Relaxed structures: RbF2

In RbF2, one F atom in 16 was replaced by O, S or Cl. All runs used one cell of 24 atoms, in which the atoms and the lattice relaxed.

RbF2 (I4/mmm), relaxed in HSE03:
{"group": "I4/mmm", "cell": {"a": 3.975, "c": 7.476}, "sites": [["F", "4e", 0, 0, 0.3698], ["Rb", "2a", 0, 0, 0]]}

O substituting for F in RbF2 (I4/mmm), 1 in 16, relaxed in r2SCAN:
{"group": "I4mm", "cell": {"a": 7.81, "c": 14.973}, "sites": [["F", "2a", 0, 0, 0.2965], ["F", "2a", 0, 0, 0.679], ["F", "2a", 0, 0, 0.8227], ["F", "4b", 0, 0.5, 0.1844], ["F", "4b", 0, 0.5, 0.3158], ["F", "8c", 0.2433, 0.2433, 0.4324], ["F", "8c", 0.244, 0.244, 0.0668], ["O", "2a", 0, 0, 0.2016], ["Rb", "2a", 0, 0, 0.0001], ["Rb", "2a", 0, 0, 0.503], ["Rb", "4b", 0, 0.5, 0.0001], ["Rb", "8c", 0.2355, 0.2355, 0.7499]]}

O substituting for F in RbF2 (I4/mmm), 1 in 16, relaxed in PBEsol:
{"group": "I4mm", "cell": {"a": 7.835, "c": 14.796}, "sites": [["F", "2a", 0, 0, 0.2978], ["F", "2a", 0, 0, 0.6795], ["F", "2a", 0, 0, 0.8229], ["F", "4b", 0, 0.5, 0.1838], ["F", "4b", 0, 0.5, 0.3159], ["F", "8c", 0.2402, 0.2402, 0.432], ["F", "8c", 0.2413, 0.2413, 0.0668], ["O", "2a", 0, 0, 0.2025], ["Rb", "2a", 0, 0, 0.5041], ["Rb", "2a", 0, 0, 0.9998], ["Rb", "4b", 0, 0.5, 0.4998], ["Rb", "8c", 0.2347, 0.2347, 0.7498]]}

O substituting for F in RbF2 (I4/mmm), 1 in 16, relaxed in HSE03:
{"group": "I4mm", "cell": {"a": 7.963, "c": 15.316}, "sites": [["F", "2a", 0, 0, 0.2948], ["F", "2a", 0, 0, 0.6699], ["F", "2a", 0, 0, 0.8325], ["F", "4b", 0, 0.5, 0.1871], ["F", "4b", 0, 0.5, 0.3129], ["F", "8c", 0.2396, 0.2396, 0.4376], ["F", "8c", 0.24, 0.24, 0.0616], ["O", "2a", 0, 0, 0.2026], ["Rb", "2a", 0, 0, 0.0012], ["Rb", "2a", 0, 0, 0.5018], ["Rb", "4b", 0, 0.5, 0.0003], ["Rb", "8c", 0.2272, 0.2272, 0.7499]]}

Cl substituting for F in RbF2 (I4/mmm), 1 in 16, relaxed in r2SCAN:
{"group": "I4mm", "cell": {"a": 7.837, "c": 15.378}, "sites": [["Cl", "2a", 0, 0, 0.1875], ["F", "2a", 0, 0, 0.2954], ["F", "2a", 0, 0, 0.6724], ["F", "2a", 0, 0, 0.8228], ["F", "4b", 0, 0.5, 0.1874], ["F", "4b", 0, 0.5, 0.3172], ["F", "8c", 0.2358, 0.2358, 0.0682], ["F", "8c", 0.2442, 0.2442, 0.4339], ["Rb", "2a", 0, 0, 0.5033], ["Rb", "2a", 0, 0, 0.9858], ["Rb", "4b", 0, 0.5, 0.0028], ["Rb", "8c", 0.2243, 0.2243, 0.7524]]}

Cl substituting for F in RbF2 (I4/mmm), 1 in 16, relaxed in PBEsol:
{"group": "I4mm", "cell": {"a": 7.845, "c": 15.252}, "sites": [["Cl", "2a", 0, 0, 0.1844], ["F", "2a", 0, 0, 0.2941], ["F", "2a", 0, 0, 0.6708], ["F", "2a", 0, 0, 0.8201], ["F", "4b", 0, 0.5, 0.1881], ["F", "4b", 0, 0.5, 0.3177], ["F", "8c", 0.2273, 0.2273, 0.0687], ["F", "8c", 0.2414, 0.2414, 0.4356], ["Rb", "2a", 0, 0, 0.5025], ["Rb", "2a", 0, 0, 0.9825], ["Rb", "4b", 0, 0.5, 0.004], ["Rb", "8c", 0.2252, 0.2252, 0.7521]]}

Cl substituting for F in RbF2 (I4/mmm), 1 in 16, relaxed in HSE03:
{"group": "I4mm", "cell": {"a": 8.018, "c": 15.782}, "sites": [["Cl", "2a", 0, 0, 0.1952], ["F", "2a", 0, 0, 0.2986], ["F", "2a", 0, 0, 0.666], ["F", "2a", 0, 0, 0.8281], ["F", "4b", 0, 0.5, 0.1916], ["F", "4b", 0, 0.5, 0.3108], ["F", "8c", 0.2325, 0.2325, 0.065], ["F", "8c", 0.241, 0.241, 0.4373], ["Rb", "2a", 0, 0, 0.5039], ["Rb", "2a", 0, 0, 0.9864], ["Rb", "4b", 0, 0.5, 0.0023], ["Rb", "8c", 0.2148, 0.2148, 0.7507]]}

Cl substituting for F in RbF2 (I4/mmm), 1 in 16, relaxed in HSE06:
{"group": "I4mm", "cell": {"a": 8.015, "c": 15.831}, "sites": [["Cl", "2a", 0, 0, 0.1961], ["F", "2a", 0, 0, 0.299], ["F", "2a", 0, 0, 0.6653], ["F", "2a", 0, 0, 0.8293], ["F", "4b", 0, 0.5, 0.1922], ["F", "4b", 0, 0.5, 0.3098], ["F", "8c", 0.2323, 0.2323, 0.0646], ["F", "8c", 0.2407, 0.2407, 0.4377], ["Rb", "2a", 0, 0, 0.5042], ["Rb", "2a", 0, 0, 0.9869], ["Rb", "4b", 0, 0.5, 0.0021], ["Rb", "8c", 0.2133, 0.2133, 0.7505]]}
